Crystal record: SrV3O8 (P21/m)

SrV3O8 was modelled from BaV3O8 (P21/m) by replacing Ba by Sr.

How was it computed?
Structure relaxed by r2SCAN in the program VASP. Also run on that structure: the hybrid HSE06 (VASP).

Computing times, on virtual CPUs of a shared Intel Xeon server
Method | k-points | One run
r2SCAN (VASP) | 3×4×3 | not given
r2SCAN (GPAW) | 3×4×3 | 42 min on 8 CPUs
HSE06 (VASP) | 2×2×2 | not given
PBEsol+DMFT (w2dynamics) | 6×6×4 | not given
One run is the wall time to compute the 24-atom cell from scratch, at fixed geometry with those k-points, plus any analysis of its bands, orbitals and charges, which differs between methods. DMFT's k-points and times are for primitive cells, which can have fewer atoms, and one run covers its bands and all the iterations of its loop.

Bulk SrV3O8 was computed with parallel spins. At its relaxed geometry under PBEsol, one antiparallel start ends within 15 meV per magnetic atom, so the true order is left open. That test may not hold for r2SCAN, which finds much larger moments.

Where are the atoms?
{"space_group": "P21/m (No. 11)", "abc_angstrom": [7.379, 5.532, 8.028], "angles": [90, 109.52, 90], "sites": [["O", "2e", 0.1687, 0.75, 0.0869], ["O", "2e", 0.5561, 0.75, 0.0085], ["O", "2e", 0.1906, 0.25, 0.1918], ["O", "2e", 0.1343, 0.25, 0.5093], ["O", "4f", 0.1315, 0.0053, 0.7844], ["O", "4f", 0.5443, 0.0038, 0.3165], ["V", "2e", 0.9327, 0.25, 0.129], ["V", "2e", 0.4287, 0.25, 0.1917], ["V", "2e", 0.2829, 0.25, 0.7165], ["Sr", "2e", 0.1995, 0.75, 0.4028]]}

What does the calculation predict?
Band gap (eV): r2SCAN gives 0.92, HSE06 gives 2.77
Formation energy (eV/atom): r2SCAN gives −2.792
Spin moment per atom (μB): r2SCAN gives 0.08, HSE06 gives 0.08
Volume per atom (Å³): r2SCAN gives 12.87

In r2SCAN the valence edge is mainly V d; the conduction edge is mainly V d. PBEsol in the program Quantum ESPRESSO disagrees on the band gap, giving 0.21 eV. Dynamical mean-field theory (PBEsol+DMFT in w2dynamics; U = 5.8 eV and J = 0.64 eV on V d; a static U of 8 eV on O p) describes the paramagnet at 600 K. Such results depend on U and J, and a gap is typically 0.6 eV off. The paramagnet is an insulator, whose states are 73% V d just below the gap and 42% just above. It has a gap of about 0.6 eV and unscreened d moments of up to 0.9 μB.

What is known of its stability?
At 0 K, the machine-learned potential SevenNet-0 finds it unstable, with imaginary vibration at the zone centre (down to 64i cm⁻¹).